Relaxed structures from a DFT study of Mo on Be's site in BeO (P63mc)

They can include metastable forms and reference structures, such as a clean host or a free molecule. Learned potentials proposed many of the starting structures, and made any amorphous part.

A periodic cell (Be51MoO52, charge +4), relaxed in r2SCAN:
104
Lattice="6.7271 6.991 0 -2.6908 9.3213 0 4.0363 2.3303 8.741" pbc="T T T"
Be 0.017 6.202 0.01
Be 2.689 6.239 0.007
Be 1.322 8.533 0.01
Be 2.697 10.892 0.009
Be 1.358 13.19 0.011
Be 4.018 13.201 0.009
Be 1.504 4.023 0.062
Be 5.328 6.016 0.061
Be -1.306 8.333 0.065
Be 3.833 8.615 0.063
Be 0.2 10.925 0.063
Be 5.235 11.022 0.063
O 6.725 8.546 1.577
O 1.35 3.892 1.659
O 4.028 3.875 1.683
O 0.002 6.211 1.653
O 2.693 6.222 1.656
O 5.365 6.208 1.66
O -1.341 8.533 1.656
O 1.338 8.544 1.653
O 4.023 8.546 1.655
O 0.01 10.869 1.661
O 2.704 10.874 1.657
O 5.38 10.89 1.655
O 4.03 13.215 1.657
Be 2.684 3.098 2.202
Be 4.003 5.433 2.186
Be 1.349 5.48 2.204
Be 0.027 7.74 2.216
Be 2.652 7.766 2.211
Be 1.386 10.077 2.204
Be 4.032 10.106 2.223
Be 2.71 12.416 2.174
Be 5.379 12.469 2.209
Be 4.036 14.747 2.216
Be 5.217 7.684 2.267
Be -1.187 9.995 2.268
Be 6.72 10.287 2.268
O 1.339 5.443 3.832
O -0.001 7.768 3.844
O 2.69 7.771 3.839
O 5.38 7.766 3.827
O 8.076 7.762 3.828
O 1.345 10.089 3.832
O 4.037 10.095 3.84
O 6.724 10.105 3.828
O 5.384 12.43 3.837
O 4.043 14.76 3.834
O 2.692 3.107 3.866
O 4.036 5.435 3.865
O 2.691 12.428 3.866
Be 4.04 3.883 4.1
Be 2.655 6.238 4.348
Be 2.689 10.835 4.347
Be 4.071 13.22 4.347
Be 1.321 3.914 4.359
Be 5.419 6.221 4.357
Be 1.34 8.537 4.381
Be 6.728 8.549 4.369
Be 4.024 8.551 4.389
Be 0.011 10.84 4.359
Be 5.362 10.884 4.388
Be 6.722 13.213 4.381
Be 5.389 15.518 4.391
O 2.68 6.227 6.008
O 5.396 6.222 6.008
O 4.038 8.538 6.026
O 9.41 8.53 6.009
O 1.341 8.552 6.031
O 6.731 8.55 6.01
O 2.688 10.858 6.008
O 5.374 10.877 6.025
O 8.056 10.885 6.007
O 4.05 13.209 6.01
O 6.734 13.206 6.031
O 5.377 15.53 6.032
Be 2.607 3.062 6.293
O 4.034 3.883 6.294
Be 4.035 5.529 6.286
Be 2.767 12.382 6.273
Be 8.049 7.747 6.546
Be 2.681 7.795 6.547
Be 5.39 7.793 6.544
Be 1.34 10.083 6.536
Be 4.05 10.079 6.547
Be 6.699 10.094 6.545
Be 5.41 12.422 6.547
Be 8.062 12.443 6.536
Be 4.052 14.76 6.538
Be 6.729 14.758 6.551
O 6.717 5.418 8.226
O 4.042 5.629 8.213
O 8.049 7.735 8.217
O 2.674 7.802 8.211
O 5.401 7.788 8.207
O 9.247 10.002 8.21
O 4.042 10.07 8.207
O 6.698 10.103 8.206
O 2.856 12.335 8.216
O 5.42 12.424 8.213
O 8.096 12.425 8.22
O 6.725 14.76 8.22
O 8.061 17.111 8.221
Mo 4.033 3.881 8.514

A periodic cell (Be51MoO52, charge +2, atomic moments summing to 1.9 μB), relaxed in r2SCAN:
104
Lattice="6.7271 6.991 0 -2.6908 9.3213 0 4.0363 2.3303 8.741" pbc="T T T"
Be 1.433 3.996 0.037
Be 5.307 6.084 0.038
Be 0.011 6.21 0.006
Be 2.687 6.228 0.008
Be -1.292 8.412 0.035
Be 1.333 8.535 0.006
Be 3.892 8.564 0.035
Be 0.149 10.877 0.038
Be 2.715 10.885 0.011
Be 5.305 11.002 0.035
Be 1.34 13.178 0.011
Be 4.015 13.221 0.01
O 0 6.213 1.65
O -1.345 8.542 1.648
O 4.031 8.547 1.648
O 5.384 10.884 1.648
O 1.349 3.885 1.655
O 4.03 3.876 1.665
O 2.693 6.216 1.658
O 5.369 6.21 1.656
O 1.341 8.544 1.65
O 6.725 8.544 1.739
O 0.005 10.871 1.656
O 2.7 10.878 1.656
O 4.029 13.212 1.656
Be 2.694 3.105 2.204
Be 4.019 5.429 2.199
Be 1.344 5.455 2.196
Be 5.331 7.745 2.235
Be 0.011 7.759 2.2
Be 2.676 7.767 2.198
Be -1.303 10.067 2.236
Be 1.362 10.087 2.195
Be 4.037 10.103 2.2
Be 6.724 10.152 2.235
Be 2.692 12.427 2.192
Be 5.383 12.447 2.197
Be 4.035 14.755 2.198
O 1.342 5.442 3.83
O 0 7.767 3.838
O 2.689 7.772 3.833
O 5.375 7.766 3.844
O 8.076 7.761 3.845
O 1.346 10.093 3.829
O 4.04 10.096 3.833
O 6.724 10.106 3.844
O 5.383 12.43 3.832
O 4.04 14.761 3.83
O 2.695 3.109 3.865
O 4.035 5.427 3.865
O 2.683 12.431 3.863
Be 4.037 3.882 4.313
Be 1.329 3.902 4.36
Be 2.672 6.23 4.352
Be 5.4 6.219 4.359
Be 1.341 8.543 4.37
Be 4.03 8.546 4.375
Be 6.727 8.547 4.374
Be 0.004 10.853 4.36
Be 2.691 10.852 4.35
Be 5.373 10.881 4.375
Be 4.055 13.214 4.351
Be 6.726 13.21 4.37
Be 5.385 15.525 4.378
O 2.675 6.238 6
O 5.404 6.228 6.002
O 4.038 8.537 6.021
O 9.406 8.521 6.002
O 1.336 8.554 6.023
O 6.732 8.552 6.019
O 2.692 10.848 5.999
O 5.371 10.878 6.021
O 8.048 10.888 6.002
O 4.063 13.208 5.999
O 6.738 13.209 6.022
O 5.378 15.524 6.026
O 4.035 3.884 6.217
Be 4.037 5.569 6.438
Be 9.302 10.034 6.441
Be 2.804 12.361 6.436
Be 8.053 7.741 6.548
Be 2.676 7.798 6.546
Be 5.394 7.79 6.547
Be 1.338 10.092 6.539
Be 4.047 10.077 6.546
Be 6.7 10.1 6.546
Be 5.414 12.427 6.546
Be 8.07 12.44 6.539
Be 4.045 14.754 6.541
Be 6.727 14.759 6.553
O 4.039 5.722 8.141
O 9.168 9.957 8.143
O 2.938 12.287 8.141
O 6.701 5.405 8.215
O 8.036 7.714 8.21
O 2.662 7.823 8.207
O 5.404 7.801 8.205
O 4.053 10.062 8.202
O 6.684 10.099 8.204
O 5.445 12.424 8.208
O 8.112 12.42 8.212
O 6.726 14.759 8.214
O 8.057 17.128 8.214
Mo 4.026 3.874 8.495

A periodic cell (Be51MoO52), relaxed in r2SCAN:
104
Lattice="6.7271 6.991 0 -2.6908 9.3213 0 4.0363 2.3303 8.741" pbc="T T T"
Be 1.384 3.987 0.022
Be 5.293 6.139 0.024
Be 2.692 6.237 -0.001
Be -1.281 8.469 0.021
Be 3.93 8.536 0.02
Be 0.112 10.848 0.024
Be 2.732 10.885 0.007
Be 5.354 10.995 0.022
Be 1.324 13.174 0.007
Be 4.012 13.248 0.007
O 1.352 3.898 1.655
O 4.031 3.879 1.659
O 0.001 6.217 1.651
O 2.694 6.226 1.656
O 5.366 6.213 1.656
O -1.342 8.542 1.651
O 1.338 8.55 1.652
O 4.026 8.553 1.652
O 0.011 10.875 1.656
O 2.703 10.884 1.656
O 5.381 10.896 1.652
O 4.028 13.22 1.656
O 6.726 8.551 1.815
Be 2.688 3.106 2.195
Be 1.345 5.45 2.19
Be 4.027 5.437 2.198
Be 0.002 7.77 2.195
Be 2.685 7.776 2.192
Be 5.383 7.779 2.203
Be -1.352 10.103 2.203
Be 1.354 10.098 2.189
Be 4.045 10.105 2.189
Be 6.726 10.101 2.203
Be 2.689 12.435 2.194
Be 5.383 12.444 2.193
Be 4.032 14.772 2.186
O 2.689 3.111 3.844
O 1.344 5.449 3.828
O 4.032 5.437 3.846
O 0.001 7.771 3.839
O 2.686 7.78 3.833
O 1.349 10.1 3.826
O 4.042 10.102 3.832
O 2.688 12.435 3.843
O 5.383 12.438 3.833
O 4.038 14.768 3.825
O 5.366 7.768 3.854
O 8.082 7.76 3.853
O 6.723 10.121 3.853
Be 1.335 3.899 4.363
Be 4.033 3.886 4.385
Be 2.682 6.229 4.359
Be 5.388 6.223 4.363
Be 4.035 8.548 4.374
Be 1.342 8.553 4.372
Be 6.727 8.552 4.36
Be 0 10.867 4.362
Be 2.692 10.869 4.356
Be 5.379 10.885 4.374
Be 4.044 13.219 4.356
Be 6.729 13.213 4.371
Be 5.381 15.537 4.376
O 2.672 6.247 5.992
O 5.406 6.234 5.997
O 4.036 8.543 6.022
O 9.408 8.523 5.995
O 1.335 8.561 6.021
O 6.733 8.559 6.018
O 2.693 10.85 5.99
O 5.369 10.886 6.022
O 8.047 10.899 5.996
O 4.066 13.215 5.989
O 6.739 13.216 6.02
O 5.377 15.526 6.025
O 4.036 3.889 6.054
Be 4.037 5.549 6.516
Be 1.337 10.117 6.547
Be 9.325 10.053 6.516
Be 2.781 12.381 6.511
Be 8.086 12.437 6.548
Be 4.029 14.751 6.548
Be 2.676 7.797 6.555
Be 5.395 7.787 6.552
Be 8.059 7.752 6.551
Be 4.039 10.088 6.555
Be 6.71 10.11 6.552
Be 5.406 12.437 6.554
Be 6.726 14.765 6.555
O 4.038 5.838 8.122
O 9.072 9.907 8.123
O 3.034 12.237 8.118
O 6.697 5.404 8.214
O 8.026 7.694 8.209
O 5.42 7.824 8.206
O 2.643 7.852 8.21
O 4.059 10.046 8.206
O 6.662 10.112 8.206
O 5.472 12.436 8.21
O 8.119 12.429 8.213
O 6.727 14.766 8.213
O 8.054 17.142 8.213
Mo 4.028 3.889 8.391
Be 4.048 8.542 8.739
Be 5.365 10.874 8.74

A periodic cell (Be51MoO52, atomic moments summing to 1.8 μB), relaxed in r2SCAN:
104
Lattice="6.7271 6.991 0 -2.6908 9.3213 0 4.0363 2.3303 8.741" pbc="T T T"
Be 1.432 3.996 0.019
Be 5.309 6.093 0.022
Be 2.711 6.239 0
Be -1.322 8.512 0.008
Be 3.926 8.507 0.02
Be 1.314 8.552 -0.001
Be 0.065 10.862 0.013
Be 2.738 10.871 0.009
Be 5.393 11.005 0.02
Be 1.34 13.151 0.008
Be 4.022 13.233 0.006
O 1.362 3.903 1.661
O 4.037 3.872 1.666
O 0.004 6.222 1.651
O 2.702 6.226 1.659
O 5.368 6.204 1.662
O -1.35 8.547 1.651
O 4.021 8.547 1.652
O 1.336 8.552 1.652
O 0.005 10.879 1.659
O 2.707 10.879 1.655
O 5.388 10.904 1.653
O 4.031 13.216 1.659
O 6.704 8.564 1.797
Be 2.692 3.105 2.197
Be 4.03 5.43 2.2
Be 1.349 5.454 2.188
Be -0.004 7.776 2.187
Be 2.681 7.776 2.192
Be 5.369 7.772 2.209
Be -1.358 10.106 2.185
Be 1.35 10.1 2.183
Be 4.049 10.104 2.186
Be 6.727 10.116 2.207
Be 2.693 12.432 2.197
Be 5.386 12.45 2.194
Be 4.035 14.769 2.187
O 1.346 5.452 3.829
O 0.002 7.771 3.835
O 2.688 7.78 3.833
O 8.075 7.762 3.84
O 1.351 10.099 3.823
O 4.042 10.103 3.831
O 5.385 12.44 3.836
O 4.04 14.764 3.826
O 2.692 3.112 3.856
O 4.034 5.433 3.857
O 5.368 7.77 3.852
O 6.723 10.122 3.852
O 2.684 12.437 3.856
Be 1.333 3.902 4.358
Be 4.029 3.888 4.393
Be 2.683 6.232 4.356
Be 5.396 6.225 4.359
Be 1.342 8.551 4.367
Be 4.035 8.551 4.375
Be 6.729 8.553 4.36
Be -0.002 10.858 4.351
Be 2.691 10.87 4.361
Be 5.377 10.888 4.375
Be 4.044 13.217 4.363
Be 6.731 13.213 4.373
Be 5.384 15.536 4.369
O 5.423 6.244 5.986
O 2.678 6.253 5.992
O 4.04 8.549 6.023
O 9.407 8.506 5.979
O 1.34 8.554 6.013
O 6.741 8.56 6.016
O 2.686 10.857 5.998
O 5.365 10.887 6.021
O 8.04 10.893 5.992
O 4.06 13.215 5.998
O 6.746 13.207 6.025
O 5.387 15.52 6.015
O 4.023 3.896 6.115
Be 4.048 5.592 6.503
Be 9.284 10.02 6.494
Be 1.337 10.101 6.547
Be 2.774 12.385 6.538
Be 8.099 12.429 6.55
Be 4.045 14.755 6.55
Be 8.061 7.737 6.556
Be 2.681 7.803 6.555
Be 5.404 7.797 6.559
Be 4.033 10.095 6.561
Be 6.699 10.109 6.553
Be 5.404 12.437 6.561
Be 6.734 14.757 6.554
O 4.116 5.899 8.109
O 9.034 9.809 8.104
O 2.97 12.283 8.138
O 6.728 5.415 8.204
O 8.026 7.657 8.21
O 2.657 7.851 8.206
O 5.441 7.855 8.208
O 4.042 10.069 8.205
O 6.652 10.12 8.204
O 5.461 12.438 8.212
O 8.165 12.398 8.213
O 6.745 14.743 8.211
O 8.052 17.102 8.201
Mo 3.892 3.95 8.404
Be 4.057 8.558 8.737

A periodic cell (Be51MoO52, atomic moments summing to 3.5 μB), relaxed in r2SCAN:
104
Lattice="6.7271 6.991 0 -2.6908 9.3213 0 4.0363 2.3303 8.741" pbc="T T T"
Be 2.731 10.889 0.001
Be 1.328 13.173 0.002
Be 4.007 13.244 0.001
O 0.001 6.213 1.649
O -1.343 8.545 1.647
O 1.336 8.552 1.648
O 4.029 8.553 1.649
O 5.385 10.894 1.65
O 1.351 3.894 1.657
O 4.03 3.878 1.664
O 2.699 6.226 1.657
O 5.365 6.216 1.658
O 0.008 10.875 1.657
O 2.704 10.887 1.658
O 4.024 13.221 1.658
O 6.726 8.551 1.846
Be 2.689 3.107 2.193
Be 4.028 5.433 2.194
Be 1.348 5.451 2.18
Be 0.002 7.767 2.182
Be 2.683 7.779 2.182
Be 5.355 7.765 2.228
Be -1.326 10.087 2.226
Be 1.356 10.099 2.181
Be 4.046 10.105 2.182
Be 6.726 10.131 2.228
Be 2.687 12.437 2.194
Be 5.38 12.444 2.182
Be 4.032 14.773 2.18
O 1.343 5.45 3.822
O 0 7.771 3.83
O 2.687 7.78 3.827
O 1.349 10.098 3.821
O 4.042 10.101 3.829
O 5.381 12.437 3.827
O 4.039 14.77 3.822
O 2.697 3.116 3.864
O 4.033 5.428 3.863
O 5.364 7.767 3.86
O 8.086 7.761 3.858
O 6.723 10.125 3.86
O 2.681 12.439 3.862
Be 1.334 3.907 4.366
Be 4.034 3.887 4.391
Be 2.677 6.232 4.353
Be 5.393 6.222 4.366
Be 1.341 8.549 4.364
Be 4.03 8.549 4.378
Be 6.728 8.554 4.368
Be 0.005 10.864 4.365
Be 2.692 10.862 4.353
Be 5.373 10.889 4.377
Be 4.049 13.221 4.353
Be 6.727 13.214 4.363
Be 5.385 15.533 4.375
O 2.667 6.249 5.982
O 5.414 6.237 5.992
O 4.037 8.54 6.022
O 9.409 8.519 5.991
O 1.334 8.556 6.009
O 6.736 8.562 6.018
O 2.692 10.843 5.983
O 5.364 10.887 6.021
O 8.041 10.903 5.992
O 4.07 13.219 5.982
O 6.734 13.218 6.009
O 5.381 15.528 6.016
O 4.036 3.89 6.201
Be 4.037 5.595 6.516
Be 9.287 10.032 6.519
Be 1.337 10.101 6.544
Be 2.82 12.357 6.512
Be 8.074 12.447 6.543
Be 4.042 14.756 6.546
Be 8.059 7.747 6.558
Be 2.672 7.799 6.559
Be 5.4 7.792 6.561
Be 4.04 10.08 6.563
Be 6.701 10.113 6.56
Be 5.41 12.438 6.559
Be 6.727 14.765 6.553
O 4.036 5.89 8.093
O 9.03 9.883 8.095
O 3.076 12.208 8.089
O 6.719 5.414 8.198
O 8.027 7.684 8.208
O 5.435 7.83 8.207
O 2.632 7.857 8.206
O 4.059 10.028 8.204
O 6.65 10.12 8.205
O 5.481 12.442 8.208
O 8.1 12.444 8.194
O 6.725 14.766 8.208
O 8.051 17.117 8.196
Mo 4.041 3.892 8.549
Be 5.42 6.301 8.738
Be 4.049 8.53 8.734
Be 9.341 8.48 8.74
Be 6.737 8.573 8.736
Be 2.742 10.805 8.734
Be 5.356 10.878 8.733
Be 7.98 10.875 8.735
Be 4.132 13.183 8.74
Be 9.391 13.312 8.737

A periodic cell (Be51MoO52, charge -2, atomic moments summing to 1.6 μB), relaxed in r2SCAN:
104
Lattice="6.7271 6.991 0 -2.6908 9.3213 0 4.0363 2.3303 8.741" pbc="T T T"
Be 1.373 3.939 0.004
Be 5.336 6.191 0.008
Be -1.327 8.506 0.005
Be 3.958 8.555 0.008
Be 0.069 10.863 0.012
Be 2.733 10.891 0.002
Be 5.369 10.947 0.01
Be 1.333 13.178 0.001
Be 4.008 13.239 0.001
O 1.36 3.901 1.663
O 4.035 3.88 1.664
O 0.003 6.206 1.657
O 2.7 6.234 1.655
O 5.371 6.209 1.666
O -1.343 8.53 1.665
O 1.328 8.554 1.657
O 4.016 8.562 1.665
O 0.017 10.878 1.666
O 2.701 10.886 1.663
O 5.375 10.895 1.667
O 4.027 13.216 1.663
O 6.727 8.55 1.804
Be 2.684 3.104 2.189
Be 1.352 5.445 2.181
Be 4.034 5.444 2.187
Be -0.005 7.767 2.184
Be 2.684 7.783 2.185
Be 5.394 7.787 2.171
Be -1.364 10.108 2.17
Be 1.348 10.104 2.187
Be 4.046 10.104 2.191
Be 6.729 10.086 2.171
Be 2.691 12.434 2.194
Be 5.381 12.436 2.188
Be 4.031 14.774 2.184
O 2.683 3.108 3.829
O 4.032 5.446 3.827
O 1.347 5.45 3.825
O 0.001 7.768 3.836
O 2.685 7.781 3.833
O 1.35 10.099 3.828
O 4.042 10.101 3.839
O 2.695 12.43 3.829
O 5.385 12.438 3.834
O 4.037 14.766 3.827
O 5.366 7.77 3.852
O 8.082 7.759 3.85
O 6.722 10.123 3.852
Be 1.339 3.895 4.373
Be 4.031 3.889 4.384
Be 2.688 6.225 4.37
Be 5.382 6.223 4.373
Be 4.037 8.545 4.381
Be 1.342 8.553 4.377
Be 6.729 8.554 4.357
Be -0.004 10.874 4.372
Be 2.691 10.875 4.372
Be 5.381 10.884 4.381
Be 4.038 13.215 4.371
Be 6.732 13.21 4.375
Be 5.38 15.54 4.377
O 4.036 3.894 5.962
O 2.668 6.247 5.987
O 5.415 6.238 5.992
O 4.037 8.538 6.025
O 9.409 8.519 5.99
O 1.335 8.554 6.012
O 6.736 8.564 6.017
O 2.692 10.841 5.988
O 5.363 10.887 6.024
O 8.039 10.904 5.992
O 4.071 13.22 5.985
O 6.735 13.217 6.012
O 5.383 15.53 6.015
Be 4.041 5.507 6.592
Be 2.677 7.782 6.572
Be 5.4 7.777 6.571
Be 8.07 7.761 6.568
Be 1.336 10.131 6.562
Be 4.028 10.089 6.578
Be 6.716 10.118 6.572
Be 9.36 10.073 6.596
Be 2.747 12.396 6.593
Be 5.394 12.442 6.572
Be 8.098 12.431 6.559
Be 4.02 14.745 6.56
Be 6.726 14.765 6.556
O 4.037 5.978 8.126
O 8.931 9.851 8.128
O 3.173 12.163 8.123
O 6.745 5.425 8.205
O 8.033 7.671 8.212
O 5.458 7.839 8.211
O 2.618 7.859 8.213
O 4.05 10.001 8.214
O 6.618 10.139 8.211
O 5.499 12.455 8.214
O 8.084 12.458 8.204
O 6.725 14.763 8.211
O 8.045 17.082 8.203
Mo 4.042 3.872 8.285
Be 4.051 8.509 8.728
Be 6.752 8.587 8.726
Be 5.33 10.888 8.728

A periodic cell (Be51MoO52, charge -4), relaxed in r2SCAN:
104
Lattice="6.7271 6.991 0 -2.6908 9.3213 0 4.0363 2.3303 8.741" pbc="T T T"
Be 1.248 3.542 0.131
Be 5.663 6.492 0.17
Be -1.685 8.841 0.166
Be -0.468 11.027 0.183
Mo -0.035 1.578 0.28
O 4.052 8.541 1.612
O 5.402 10.883 1.615
O 0.024 6.196 1.659
O 2.721 6.232 1.662
O 1.367 8.524 1.658
O 2.739 10.853 1.653
O 1.361 13.155 1.67
O 4.049 13.174 1.661
O 1.465 3.984 1.778
O 5.344 6.064 1.776
O -1.298 8.438 1.755
O 0.104 10.859 1.753
Be 5.43 7.662 2.107
Be -1.343 10.076 2.06
Be 6.853 10.098 2.058
Be 2.726 3.084 2.234
Be 4.013 5.375 2.195
Be 1.383 5.48 2.188
Be 0.033 7.737 2.186
Be 2.72 7.769 2.157
Be 1.391 10.068 2.174
Be 4.092 10.076 2.161
Be 2.707 12.402 2.173
Be 5.412 12.415 2.166
Be 4.054 14.717 2.231
O 6.71 8.553 2.32
O 1.353 5.476 3.84
O 2.697 7.775 3.819
O 1.391 10.065 3.832
O 4.071 10.079 3.815
O 2.703 12.406 3.833
O 5.393 12.431 3.819
O 2.704 3.083 3.877
O 4.009 5.393 3.86
O 0.032 7.741 3.857
O 5.297 7.694 3.928
O 8.152 7.698 3.934
O 6.737 10.196 3.938
O 4.051 14.735 3.86
Be 6.735 8.539 4.166
Be 2.683 6.228 4.348
Be 1.335 3.91 4.367
Be 4.032 3.859 4.385
Be 5.383 6.195 4.383
Be 1.358 8.531 4.374
Be 4.048 8.521 4.396
Be 0.015 10.822 4.377
Be 2.718 10.832 4.35
Be 5.402 10.877 4.391
Be 4.062 13.198 4.36
Be 6.735 13.201 4.381
Be 5.407 15.523 4.401
O 2.652 6.249 5.95
O 4.034 3.878 6.01
O 5.419 6.194 5.991
O 1.339 8.537 6.016
O 4.021 8.537 6.03
O 6.731 8.544 6.01
O 2.689 10.83 5.955
O 5.354 10.878 6.021
O 8.052 10.916 5.977
O 4.069 13.203 5.959
O 6.724 13.206 6.015
O 5.392 15.502 6.039
O 6.748 17.829 5.989
Be 2.63 3.069 6.481
Be 4.032 5.498 6.473
Be 6.707 10.075 6.537
Be 2.737 12.393 6.462
Be 8.071 12.435 6.535
Be 2.688 7.784 6.564
Be 5.407 7.76 6.596
Be 8.057 7.765 6.597
Be 1.342 10.1 6.573
Be 4.025 10.095 6.617
Be 5.375 12.416 6.614
Be 4.042 14.734 6.58
Be 6.721 14.752 6.574
O 3.962 5.797 7.956
O 9.077 9.954 7.972
O 2.917 12.295 7.955
O 6.745 5.418 8.188
O 7.983 7.677 8.193
O 2.638 7.843 8.199
O 5.383 7.819 8.203
O 4.084 10.053 8.194
O 6.669 10.088 8.19
O 5.502 12.375 8.183
O 8.089 12.443 8.173
O 6.729 14.745 8.214
O 8.042 17.063 8.185
Be 6.722 8.504 8.698
Be 4.07 8.569 8.708
Be 7.997 10.842 8.654
Be 5.337 10.879 8.7
Be 6.716 13.181 8.722
Be 9.407 13.288 8.667
Be 5.348 15.527 8.726
Be 8.05 15.575 8.738

A periodic cell (Be51MoO52, charge -4, atomic moments summing to 1.7 μB), relaxed in r2SCAN:
104
Lattice="6.7271 6.991 0 -2.6908 9.3213 0 4.0363 2.3303 8.741" pbc="T T T"
Be 1.299 3.586 0.056
Be 5.698 6.478 0.116
Be -1.643 8.848 0.131
Be -0.438 10.989 0.133
Mo 0.017 1.556 0.239
O 1.38 3.919 1.745
O 4.04 3.86 1.663
O 0.019 6.189 1.662
O 2.702 6.212 1.663
O 5.35 6.157 1.748
O 1.354 8.522 1.663
O 4.005 8.532 1.671
O 0.116 10.874 1.75
O 2.734 10.861 1.658
O 5.384 10.913 1.675
O 4.028 13.2 1.663
O -1.297 8.433 1.752
Be -1.368 10.102 1.935
Be 2.703 3.079 2.215
Be 1.364 5.446 2.17
Be 4.025 5.405 2.172
Be 0.024 7.737 2.184
Be 5.346 7.736 2.237
Be 2.685 7.759 2.168
Be 1.381 10.07 2.173
Be 4.07 10.082 2.175
Be 2.693 12.412 2.167
Be 5.39 12.443 2.172
Be 4.049 14.756 2.212
O 6.662 8.591 2.253
Be 6.737 10.152 2.263
O 4.018 5.406 3.846
O 1.347 5.459 3.829
O 2.686 7.764 3.832
O 1.378 10.059 3.828
O 4.063 10.08 3.831
O 2.696 12.411 3.825
O 5.387 12.439 3.825
O 4.038 14.75 3.844
O 2.693 3.097 3.866
O 0.025 7.743 3.857
O 5.299 7.713 3.932
O 8.116 7.724 3.949
O 6.723 10.195 3.936
Be 2.679 6.22 4.348
Be 6.742 8.529 4.268
Be 2.703 10.83 4.341
Be 4.059 13.213 4.345
Be 1.342 3.913 4.379
Be 4.03 3.865 4.373
Be 5.382 6.194 4.383
Be 1.35 8.526 4.379
Be 4.027 8.526 4.415
Be 0.001 10.824 4.361
Be 5.378 10.892 4.414
Be 6.731 13.205 4.384
Be 5.402 15.539 4.383
O 2.689 10.81 5.933
O 4.082 13.218 5.932
O 4.04 3.877 6.001
O 2.655 6.232 5.953
O 5.423 6.199 5.986
O 1.344 8.522 6.017
O 4.023 8.524 6.041
O 6.727 8.55 6.015
O 5.357 10.876 6.031
O 8.049 10.911 5.979
O 6.728 13.202 6.014
O 5.401 15.509 6.027
O 6.752 17.828 5.98
Be 2.762 12.378 6.429
Be 2.638 3.066 6.481
Be 4.035 5.491 6.478
Be 8.07 12.431 6.549
Be 2.689 7.763 6.585
Be 5.405 7.753 6.606
Be 8.073 7.764 6.595
Be 1.349 10.088 6.558
Be 4.023 10.091 6.629
Be 6.715 10.084 6.573
Be 5.371 12.418 6.622
Be 4.058 14.735 6.559
Be 6.725 14.748 6.572
O 3.032 12.227 7.881
O 3.985 5.806 7.963
O 9.085 9.937 7.966
O 6.781 5.418 8.163
O 8.001 7.677 8.188
O 2.645 7.812 8.219
O 5.408 7.787 8.216
O 4.114 10.014 8.199
O 6.693 10.088 8.212
O 5.52 12.369 8.189
O 8.086 12.444 8.179
O 6.738 14.742 8.212
O 8.061 17.038 8.164
Be 4.072 8.539 8.716
Be 6.743 8.509 8.701
Be 5.353 10.868 8.706
Be 8.068 10.857 8.701
Be 6.725 13.179 8.724
Be 9.424 13.212 8.715
Be 5.368 15.527 8.716
Be 8.063 15.562 8.734

A periodic cell (Be51MoO52, charge -3, atomic moments summing to 0.9 μB), relaxed in r2SCAN:
104
Lattice="6.7271 6.991 0 -2.6908 9.3213 0 4.0363 2.3303 8.741" pbc="T T T"
Be 1.323 3.504 0.027
Be -1.29 8.441 0.011
Be 5.306 11.001 0.018
Be -0.361 11.067 0.05
Be 1.398 13.214 0.006
O 1.331 8.551 1.65
O 4.014 8.562 1.649
O 1.363 3.897 1.698
O 4.053 3.894 1.676
O 0.006 6.201 1.654
O 2.702 6.227 1.653
O 5.371 6.222 1.658
O -1.342 8.523 1.668
O 0.015 10.889 1.7
O 2.697 10.892 1.655
O 5.359 10.905 1.672
O 4.028 13.226 1.665
O 6.703 8.547 1.835
Be 2.689 3.111 2.196
Be 1.355 5.432 2.155
Be 4.036 5.446 2.188
Be 0.004 7.764 2.173
Be 2.681 7.778 2.166
Be 5.379 7.786 2.178
Be -1.365 10.122 2.153
Be 1.337 10.11 2.15
Be 4.035 10.107 2.179
Be 6.734 10.089 2.161
Be 2.691 12.437 2.196
Be 5.385 12.443 2.186
Be 4.03 14.78 2.183
O 2.686 3.113 3.845
O 4.036 5.444 3.838
O 1.347 5.455 3.82
O 0.005 7.771 3.826
O 2.686 7.779 3.821
O 5.359 7.77 3.85
O 8.079 7.761 3.845
O 1.353 10.099 3.819
O 4.037 10.1 3.829
O 6.716 10.123 3.85
O 2.696 12.434 3.84
O 5.387 12.44 3.83
O 4.036 14.77 3.826
Be 1.33 3.903 4.359
Be 4.028 3.887 4.407
Be 2.688 6.223 4.372
Be 5.383 6.227 4.381
Be 4.033 8.544 4.379
Be 1.346 8.556 4.364
Be 6.728 8.554 4.356
Be -0.002 10.869 4.355
Be 2.689 10.875 4.375
Be 5.379 10.882 4.378
Be 4.045 13.217 4.376
Be 6.735 13.215 4.37
Be 5.384 15.545 4.373
O 3.982 3.863 5.999
O 2.668 6.246 5.979
O 5.419 6.244 5.987
O 4.031 8.536 6.01
O 9.411 8.52 5.977
O 1.338 8.562 5.999
O 6.746 8.562 6.006
O 2.691 10.846 5.983
O 5.362 10.872 6.01
O 8.028 10.909 5.979
O 4.085 13.215 5.978
O 6.745 13.227 5.997
O 5.396 15.537 5.995
Be 1.344 10.132 6.548
Be 9.338 10.07 6.541
Be 4.092 5.513 6.644
Be 2.679 7.78 6.566
Be 5.405 7.773 6.594
Be 8.074 7.755 6.563
Be 4.027 10.084 6.576
Be 6.708 10.11 6.57
Be 2.789 12.435 6.636
Be 5.404 12.436 6.596
Be 8.095 12.444 6.551
Be 4.021 14.738 6.597
Be 6.727 14.771 6.552
O 3.928 6.021 8.13
O 8.987 9.901 8.076
O 3.178 12.066 8.121
O 6.916 5.5 8.175
O 8.075 7.716 8.207
O 2.609 7.892 8.205
O 5.452 7.853 8.172
O 4.07 9.974 8.206
O 6.647 10.113 8.206
O 5.551 12.389 8.162
O 8.09 12.457 8.197
O 6.768 14.773 8.204
O 8.048 17.105 8.194
Mo 4.15 3.927 8.332
Be 4.091 8.475 8.709
Be 6.729 8.547 8.709
Be 9.378 8.56 8.726
Be 5.345 10.904 8.702
Be 7.992 10.88 8.718
Be 6.73 13.207 8.717
Be 8.049 15.588 8.737
